Relaxed structures: Ga3AlAs4

One point defect at a time was put into strained Ga3AlAs4: Al vacancy; As-on-Ga antisite (site 2 of 3); As vacancy (site 4 of 4). The perfect cell has 32 atoms. Its lattice was held, and the atoms relaxed.

Ga3AlAs4 (P1), under +1% of biaxial strain in the (001) plane ({311} on the underlying cubic axes), relaxed in PBEsol:
32
Lattice="2.0235 5.4639 6.7612 -6.0704 6.7068 -0.0192 -8.0939 -1.2428 6.7804" pbc="T T T"
Ga -2.023 3.042 1.684
As -6.071 5.474 2.104
Ga -8.093 6.089 3.367
Ga -4.046 6.089 3.367
As -6.07 1.813 3.81
As -2.024 1.813 3.81
As -4.047 8.52 3.791
Al -8.093 2.425 5.071
Al -4.047 2.425 5.071
Al -6.07 9.132 5.051
As -8.094 4.858 5.495
As -4.048 4.858 5.495
As -0.001 4.858 5.495
Ga -8.093 -1.237 6.781
Ga -10.117 5.47 6.762
Ga -6.07 5.47 6.762
Ga -2.023 5.47 6.762
As -8.094 1.192 7.199
As -10.118 7.899 7.18
As -6.071 7.899 7.18
As -2.024 7.899 7.18
Ga -8.093 8.506 8.445
Ga -4.047 8.506 8.445
Ga -6.07 1.799 8.465
As -10.118 4.231 8.884
As -6.071 4.231 8.884
As -2.024 4.231 8.884
Ga -8.093 4.846 10.148
Ga -4.046 4.846 10.148
As -8.094 7.277 10.571
Al -10.117 7.889 11.832
As -10.118 10.322 12.256

A neutral Al vacancy in Ga3AlAs4 (P1), under +1% of biaxial strain in the (001) plane ({311} on the underlying cubic axes), 32-atom cell, relaxed in PBEsol:
31
Lattice="2.0235 5.4639 6.7612 -6.0704 6.7068 -0.0192 -8.0939 -1.2428 6.7804" pbc="T T T"
Ga -2.022 3.003 1.805
As -6.072 5.477 2.105
Ga -8.087 6.169 3.38
Ga -4.06 6.159 3.391
As -6.071 1.811 3.772
As -1.802 1.863 3.998
As -4.249 8.573 3.954
Al -3.998 2.408 5.031
Al -8.095 2.419 5.077
As -0.001 4.641 5.445
As -8.086 4.862 5.492
As -4.046 4.855 5.496
Ga -1.964 5.447 6.71
Ga 1.955 5.438 6.726
Ga -10.113 5.468 6.766
Ga -6.066 5.545 6.754
As -6.067 8.016 6.923
As -8.113 1.183 7.225
As -10.122 7.905 7.197
As -1.999 7.898 7.184
Ga -8.026 8.506 8.375
Ga -4.098 8.497 8.369
Ga -6.092 1.753 8.556
As -10.125 4.236 8.907
As -6.088 4.232 8.873
As -2.013 4.244 8.875
Ga -4.054 4.835 10.136
Ga -8.094 4.81 10.2
As -8.083 7.267 10.534
Al -10.162 7.873 11.788
As -10.127 10.318 12.263

A neutral As-on-Ga antisite (site 2 of 3) in Ga3AlAs4 (P1), under +1% of biaxial strain in the (001) plane ({311} on the underlying cubic axes), 32-atom cell, relaxed in PBEsol:
32
Lattice="2.0235 5.4639 6.7612 -6.0704 6.7068 -0.0192 -8.0939 -1.2428 6.7804" pbc="T T T"
Ga -2.04 3.008 1.68
As -6.073 5.478 2.108
Ga -8.093 6.084 3.365
Ga -4.064 6.081 3.378
As -6.074 1.81 3.804
As -2.03 1.805 3.814
As -4.044 8.51 3.795
Al -4.055 2.41 5.071
Al -8.074 2.451 5.081
Al -6.072 9.092 5.055
As -4.049 4.842 5.488
As -8.073 4.868 5.498
As -0.004 4.788 5.581
Ga -10.105 5.459 6.737
Ga -8.087 -1.221 6.798
Ga -6.058 5.477 6.759
Ga -2.05 5.48 6.758
As -8.105 1.2 7.198
As -10.105 7.876 7.174
As -6.066 7.893 7.196
As -2.035 7.898 7.165
Ga -8.094 8.546 8.428
Ga -4.043 8.514 8.448
Ga -6.061 1.749 8.453
As -10.206 4.186 8.831
As -5.972 4.169 8.826
As -2.017 4.255 8.876
As -8.088 4.858 10.15
Ga -4.025 4.844 10.15
As -8.098 7.453 10.604
Al -10.137 7.928 11.847
As -10.132 10.347 12.263

A neutral As vacancy (site 4 of 4) in Ga3AlAs4 (P1), under +1% of biaxial strain in the (001) plane ({311} on the underlying cubic axes), 32-atom cell, relaxed in PBEsol:
31
Lattice="2.0235 5.4639 6.7612 -6.0704 6.7068 -0.0192 -8.0939 -1.2428 6.7804" pbc="T T T"
Ga -2.136 3.05 1.669
As -6.089 5.426 2.107
Ga -8.113 6.129 3.38
Ga -4.084 6.162 3.407
As -6.103 1.811 3.776
As -2.027 1.89 3.825
As -4.175 8.649 3.86
Al -8.15 2.398 5.021
Al -4.089 2.448 5.045
Al -6.216 9.686 5.048
As -8.096 4.848 5.483
As -4.035 4.874 5.521
Ga -1.789 5.177 6.576
Ga -6.091 5.566 6.746
Ga -10.082 5.492 6.796
Ga -13.848 5.581 6.938
As -2.003 7.706 7.098
As -6.101 8.053 7.06
As -8.121 1.261 7.214
As -10.097 7.918 7.178
Ga -4.036 8.42 8.352
Ga -6.026 1.827 8.482
Ga -8.059 8.436 8.511
As -10.143 4.238 8.928
As -2.012 4.195 8.875
As -6.101 4.265 8.865
Ga -4.063 4.854 10.093
Ga -8.093 4.461 10.402
As -8.126 7.06 10.586
Al -10.131 7.816 11.819
As -10.064 10.288 12.206
